Monoclinic Mg2Cr2Ta2O9 from first principles

The starting structure is that of Mn2Zn2Nb2O9 (P3c1), with Mn replaced by Cr, Zn replaced by Mg, and Nb replaced by Ta.

VASP relaxed the atoms and the lattice in PBE+U, with PBE PAW potentials (O, Mg, Cr_pv, Ta_pv), a 520 eV cutoff, Gaussian smearing of 0.05 eV, U = 3.7 eV on Cr d and 5×5×2 k-points along the computed cell's own vectors. r2SCAN was run once at that geometry, with no U, from the same starting spins. Its potential for Cr has the 3p shell in the core. The spins are collinear and spin–orbit coupling is left out, so no moment has an orbital part. An atom's moment is the part within a sphere round it, so the atoms' moments needn't add up to the cell's. In a test, such moments on V to Ni lay typically 0.2 to 0.4 μB from measured ordered moments. In a test, a search of spin orders like the one below ended with antiparallel spins for three in four known antiferromagnets, and with parallel ones for seven in eight ferromagnets.

Computing times, on virtual CPUs of a shared server
Method | k-points | Work | Runs | Total CPU time
PBE+U (VASP) | 5×5×2 | 1 cell of 30 atoms, relaxed | 32 | 21 h
r2SCAN (VASP) | 5×5×2 | 1 cell of 30 atoms, fixed geometry | 1 | 1.8 h
A total includes any relaxation, mostly from another method's geometry, and further runs for band edges, spin states, other properties or references, whose cells and meshes can differ.

The PBE+U formation energy is against the pure elements, each relaxed by the same method but with no U on Cr. It includes the fitted corrections of Wang et al. (2021) that the Materials Project uses: −0.687 eV for each O and −1.999 eV for each Cr. In a test on known compounds, such values lay typically 0.05 eV per atom from measured enthalpies, and over 0.18 in one case of ten. It doesn't show whether the crystal is stable against other compounds.

Property | Method and value
Net spin moment of the 30-atom cell | PBE+U gives 16.00 μB, r2SCAN gives 15.99 μB
Formation energy | PBE+U gives −2.911 eV/atom
Volume | PBE+U gives 11.69 Å³ per atom

In PBE+U the state given has parallel spins, and a gap at the computed k-points. Its spins started with sizes of 4 μB on Cr. The crystal was first relaxed from a start with parallel spins, and two other patterns of signs were then tried at that geometry. The first state was taken further. The nearest other had antiparallel spins that cancel, and lay 5 meV per atom of Cr above it. So small a difference leaves the true order open. While the symmetry was kept, the lowest of these states had partly filled d levels and no gap. So it was relaxed again with no symmetry, which lets the d orbitals fill otherwise. That lowered it by 58 meV per atom, and gave the structure and values here. The orders weren't compared again. Any distortions of under 0.02 Å were then averaged out. The crystal started in the space group P3c1 and ended in C2/c. That change may belong to this one state at 0 K, and need not be seen in a sample.

The crystal is monoclinic, C2/c (No. 15), with a = 9.138 Å, b = 5.275 Å, c = 14.582 Å, β = 93.9°. These and the sites are of the conventional cell, and the computed one has 30 atoms.

Element | Site | Position | Spin moment in PBE+U (μB) | Spin moment in r2SCAN (μB)
O | 8f | 0.0017, 0.3048, 0.4051 | 0.00 | 0.01
O | 8f | 0.1458, 0.1129, 0.2491 | 0.00 | 0.00
O | 8f | 0.1372, 0.2176, 0.5867 | 0.01 | 0.01
O | 8f | 0.3143, 0.3398, 0.0865 | −0.02 | −0.01
O | 4e | 0, 0.6869, 1/4 | 0.00 | 0.00
Mg | 8f | 0.1602, 0.4713, 0.1924 | 0.00 | 0.00
Cr | 8f | 0.3354, 0.0043, 0.5141 | 3.74 | 3.70
Ta | 8f | 0.0046, 0.0263, 0.8535 | 0.06 | 0.09